Relaxed structures: CaTiO3

In CaTiO3, one Ti atom in 8 was replaced by Sc or Zr. All runs used one cell of 40 atoms, in which the atoms and the lattice relaxed.

Sc substituting for Ti in CaTiO3 (Pnma), 1 in 8, spin-polarized, relaxed in r2SCAN:
{"group": "P-1", "cell": {"a": 7.686, "b": 7.688, "c": 9.371, "alpha": 113.74, "beta": 113.64, "gamma": 91.13}, "sites": [["Ca", "2i", 0.1415, 0.5948, 0.7477], ["Ca", "2i", 0.155, 0.1108, 0.7507], ["Ca", "2i", 0.3516, 0.3968, 0.2521], ["Ca", "2i", 0.3577, 0.8998, 0.2488], ["O", "2i", 0.0205, 0.2333, 0.5439], ["O", "2i", 0.024, 0.7184, 0.9552], ["O", "2i", 0.1001, 0.0741, 0.2621], ["O", "2i", 0.1731, 0.6566, 0.2521], ["O", "2i", 0.192, 0.4797, 0.4625], ["O", "2i", 0.2321, 0.4369, 0.9634], ["O", "2i", 0.2845, 0.0694, 0.0477], ["O", "2i", 0.3126, 0.0215, 0.546], ["O", "2i", 0.3218, 0.8468, 0.7489], ["O", "2i", 0.4029, 0.4213, 0.7522], ["O", "2i", 0.4759, 0.7679, 0.0385], ["O", "2i", 0.482, 0.2712, 0.4622], ["Sc", "1a", 0, 0, 0], ["Ti", "1c", 0, 0.5, 0], ["Ti", "1d", 0.5, 0, 0], ["Ti", "1e", 0.5, 0.5, 0], ["Ti", "2i", 0.2469, 0.2481, 0.4967], ["Ti", "2i", 0.2509, 0.7527, 0.501]]}

Sc substituting for Ti in CaTiO3 (Pnma), 1 in 8, spin-polarized, relaxed in PBEsol (doubtful):
{"group": "P-1", "cell": {"a": 7.652, "b": 7.655, "c": 9.327, "alpha": 113.7, "beta": 113.6, "gamma": 91.24}, "sites": [["Ca", "2i", 0.1425, 0.5937, 0.748], ["Ca", "2i", 0.1563, 0.11, 0.7509], ["Ca", "2i", 0.3499, 0.3972, 0.2521], ["Ca", "2i", 0.3571, 0.9011, 0.2488], ["O", "2i", 0.0213, 0.233, 0.5451], ["O", "2i", 0.0244, 0.7181, 0.954], ["O", "2i", 0.0996, 0.0726, 0.2617], ["O", "2i", 0.1745, 0.6569, 0.2519], ["O", "2i", 0.1905, 0.4797, 0.4614], ["O", "2i", 0.2315, 0.4353, 0.962], ["O", "2i", 0.2849, 0.0712, 0.049], ["O", "2i", 0.314, 0.0225, 0.5471], ["O", "2i", 0.3203, 0.8463, 0.7489], ["O", "2i", 0.4035, 0.4231, 0.752], ["O", "2i", 0.4757, 0.7687, 0.0401], ["O", "2i", 0.4814, 0.2716, 0.4612], ["Sc", "1a", 0, 0, 0], ["Ti", "1c", 0, 0.5, 0], ["Ti", "1d", 0.5, 0, 0], ["Ti", "1e", 0.5, 0.5, 0], ["Ti", "2i", 0.2475, 0.2473, 0.4974], ["Ti", "2i", 0.2505, 0.7516, 0.5011]]}

Sc substituting for Ti in CaTiO3 (Pnma), 1 in 8, spin-polarized, relaxed in r2SCAN+D3(BJ):
{"group": "P-1", "cell": {"a": 7.658, "b": 7.661, "c": 9.338, "alpha": 113.73, "beta": 113.64, "gamma": 91.15}, "sites": [["Ca", "2i", 0.1417, 0.5946, 0.7476], ["Ca", "2i", 0.1552, 0.1105, 0.7507], ["Ca", "2i", 0.3513, 0.397, 0.2522], ["Ca", "2i", 0.3574, 0.9001, 0.2487], ["O", "2i", 0.0207, 0.2326, 0.5441], ["O", "2i", 0.0247, 0.7184, 0.9548], ["O", "2i", 0.0996, 0.0736, 0.2619], ["O", "2i", 0.1733, 0.657, 0.252], ["O", "2i", 0.1912, 0.4802, 0.4623], ["O", "2i", 0.232, 0.436, 0.9632], ["O", "2i", 0.2846, 0.0705, 0.048], ["O", "2i", 0.3136, 0.0223, 0.5463], ["O", "2i", 0.3214, 0.8468, 0.749], ["O", "2i", 0.4032, 0.4217, 0.7521], ["O", "2i", 0.4752, 0.7679, 0.0387], ["O", "2i", 0.4819, 0.2717, 0.4618], ["Sc", "1a", 0, 0, 0], ["Ti", "1c", 0, 0.5, 0], ["Ti", "1d", 0.5, 0, 0], ["Ti", "1e", 0.5, 0.5, 0], ["Ti", "2i", 0.2471, 0.2471, 0.4971], ["Ti", "2i", 0.2509, 0.7516, 0.5009]]}

Zr substituting for Ti in CaTiO3 (Pnma), 1 in 8, relaxed in r2SCAN:
{"group": "P-1", "cell": {"a": 7.7, "b": 7.706, "c": 9.371, "alpha": 113.81, "beta": 113.61, "gamma": 91.14}, "sites": [["Ca", "2i", 0.1439, 0.5919, 0.7461], ["Ca", "2i", 0.1589, 0.1138, 0.7487], ["Ca", "2i", 0.3566, 0.4032, 0.2557], ["Ca", "2i", 0.3639, 0.8973, 0.2537], ["O", "2i", 0.0197, 0.2346, 0.5441], ["O", "2i", 0.0244, 0.718, 0.9521], ["O", "2i", 0.0965, 0.0677, 0.2603], ["O", "2i", 0.1739, 0.6557, 0.2511], ["O", "2i", 0.192, 0.4776, 0.4607], ["O", "2i", 0.2318, 0.4364, 0.9636], ["O", "2i", 0.285, 0.0727, 0.0512], ["O", "2i", 0.311, 0.0195, 0.5444], ["O", "2i", 0.3206, 0.8468, 0.7494], ["O", "2i", 0.4015, 0.4176, 0.7504], ["O", "2i", 0.4756, 0.7685, 0.0386], ["O", "2i", 0.479, 0.2697, 0.4611], ["Ti", "1c", 0, 0.5, 0], ["Ti", "1d", 0.5, 0, 0], ["Ti", "1e", 0.5, 0.5, 0], ["Ti", "2i", 0.2441, 0.7546, 0.5001], ["Ti", "2i", 0.2522, 0.2514, 0.4968], ["Zr", "1a", 0, 0, 0]]}

Zr substituting for Ti in CaTiO3 (Pnma), 1 in 8, relaxed in PBEsol:
{"group": "P-1", "cell": {"a": 7.673, "b": 7.673, "c": 9.328, "alpha": 113.77, "beta": 113.58, "gamma": 91.27}, "sites": [["Ca", "2i", 0.1445, 0.5909, 0.746], ["Ca", "2i", 0.1601, 0.1132, 0.7488], ["Ca", "2i", 0.355, 0.4038, 0.2556], ["Ca", "2i", 0.3635, 0.8988, 0.2538], ["O", "2i", 0.0208, 0.2345, 0.5452], ["O", "2i", 0.0242, 0.7173, 0.9505], ["O", "2i", 0.0959, 0.0657, 0.2601], ["O", "2i", 0.1752, 0.6564, 0.2511], ["O", "2i", 0.1908, 0.4775, 0.4597], ["O", "2i", 0.2312, 0.4354, 0.9624], ["O", "2i", 0.2857, 0.074, 0.0528], ["O", "2i", 0.3123, 0.0205, 0.5456], ["O", "2i", 0.3191, 0.8463, 0.7495], ["O", "2i", 0.4022, 0.4192, 0.7504], ["O", "2i", 0.4759, 0.7692, 0.0399], ["O", "2i", 0.4789, 0.2699, 0.4599], ["Ti", "1c", 0, 0.5, 0], ["Ti", "1d", 0.5, 0, 0], ["Ti", "1e", 0.5, 0.5, 0], ["Ti", "2i", 0.2446, 0.7536, 0.5002], ["Ti", "2i", 0.2519, 0.2506, 0.4972], ["Zr", "1a", 0, 0, 0]]}

Zr substituting for Ti in CaTiO3 (Pnma), 1 in 8, relaxed in r2SCAN+D3(BJ):
{"group": "P-1", "cell": {"a": 7.677, "b": 7.677, "c": 9.339, "alpha": 113.79, "beta": 113.62, "gamma": 91.16}, "sites": [["Ca", "2i", 0.1441, 0.5916, 0.7459], ["Ca", "2i", 0.1592, 0.1134, 0.7488], ["Ca", "2i", 0.3562, 0.4032, 0.2557], ["Ca", "2i", 0.3637, 0.8975, 0.2536], ["O", "2i", 0.0199, 0.234, 0.5443], ["O", "2i", 0.0247, 0.7177, 0.9514], ["O", "2i", 0.0961, 0.067, 0.2602], ["O", "2i", 0.1743, 0.6562, 0.2511], ["O", "2i", 0.1913, 0.4779, 0.4604], ["O", "2i", 0.2316, 0.4356, 0.9632], ["O", "2i", 0.2854, 0.0735, 0.0517], ["O", "2i", 0.3119, 0.0203, 0.5448], ["O", "2i", 0.3202, 0.8466, 0.7494], ["O", "2i", 0.4019, 0.4181, 0.7504], ["O", "2i", 0.4752, 0.7686, 0.0389], ["O", "2i", 0.4787, 0.2699, 0.4604], ["Ti", "1c", 0, 0.5, 0], ["Ti", "1d", 0.5, 0, 0], ["Ti", "1e", 0.5, 0.5, 0], ["Ti", "2i", 0.2439, 0.7531, 0.5], ["Ti", "2i", 0.2526, 0.2499, 0.4972], ["Zr", "1a", 0, 0, 0]]}
